Relaxed structures: In2Ge2O7

In In2Ge2O7, a fraction x of the Ge atoms was replaced by Sn. Every composition used one cell of 11 atoms with 2 of these sites, and the atoms and the lattice relaxed.

In2SnGeO7 (Cm), relaxed in HSE06 (VASP):
{"group": "Cm", "cell": {"a": 6.628, "b": 8.997, "c": 5.21, "beta": 101.38}, "sites": [["Ge", "2a", 0.2736, 0.5, 0.5936], ["In", "4b", 0.0009, 0.3056, 0.9989], ["O", "2a", 0.0654, 0.5, 0.3167], ["O", "2a", 0.3952, 0, 0.7798], ["O", "2a", 0.4765, 0.5, 0.4373], ["O", "4b", 0.2456, 0.1841, 0.2011], ["O", "4b", 0.2665, 0.3392, 0.7828], ["Sn", "2a", 0.2633, 0, 0.4069]]}

In2SnGeO7 (Cm), relaxed in r2SCAN (VASP):
{"group": "Cm", "cell": {"a": 6.654, "b": 8.963, "c": 5.205, "beta": 101.06}, "sites": [["Ge", "2a", 0.2742, 0.5, 0.5897], ["In", "4b", 0.0021, 0.3047, 0.0008], ["O", "2a", 0.0645, 0.5, 0.3153], ["O", "2a", 0.3908, 0, 0.7845], ["O", "2a", 0.4731, 0.5, 0.4238], ["O", "4b", 0.2485, 0.1874, 0.2074], ["O", "4b", 0.2661, 0.338, 0.7804], ["Sn", "2a", 0.2641, 0, 0.4095]]}

In2Sn2O7 (C2/m), relaxed in PBEsol (VASP):
{"group": "C2/m", "cell": {"a": 6.657, "b": 9.3, "c": 5.386, "beta": 99.55}, "sites": [["In", "4g", 0, 0.3053, 0], ["O", "2c", 0, 0, 0.5], ["O", "4i", 0.0589, 0.5, 0.2633], ["O", "8j", 0.2414, 0.183, 0.2047], ["Sn", "4i", 0.2403, 0.5, 0.6065]]}

In2Sn2O7 (C2/m), relaxed in r2SCAN (VASP):
{"group": "C2/m", "cell": {"a": 6.661, "b": 9.292, "c": 5.389, "beta": 99.71}, "sites": [["In", "4g", 0, 0.3056, 0], ["O", "2c", 0, 0, 0.5], ["O", "4i", 0.059, 0.5, 0.2644], ["O", "8j", 0.2401, 0.1819, 0.2038], ["Sn", "4i", 0.2408, 0.5, 0.6057]]}
